Relaxed structures: ScInN2

One point defect at a time was put into ScInN2: In-on-Sc antisite; Sc-on-In antisite. The perfect cell has 28 atoms. Its lattice was held, and the atoms relaxed.

A neutral In-on-Sc antisite in ScInN2 (R-3m), 28-atom cell, relaxed in PBEsol (VASP):
{"group": "R-3", "cell": {"a": 8.604, "c": 15.569}, "sites": [["In", "3a", 0, 0, 0], ["In", "3b", 0, 0, 0.5], ["In", "18f", 0.0495, 0.2384, 0.6668], ["N", "6c", 0, 0, 0.2446], ["N", "18f", 0.047, 0.2374, 0.9117], ["N", "18f", 0.0481, 0.241, 0.4181], ["Sc", "18f", 0.047, 0.2369, 0.1667]]}

A neutral Sc-on-In antisite in ScInN2 (R-3m), 28-atom cell, relaxed in PBEsol (VASP):
{"group": "R-3", "cell": {"a": 8.604, "c": 15.569}, "sites": [["In", "18f", 0.0494, 0.2403, 0.6663], ["N", "6c", 0, 0, 0.2473], ["N", "18f", 0.0462, 0.2306, 0.9128], ["N", "18f", 0.0482, 0.2388, 0.421], ["Sc", "3a", 0, 0, 0], ["Sc", "3b", 0, 0, 0.5], ["Sc", "18f", 0.0469, 0.2372, 0.167]]}
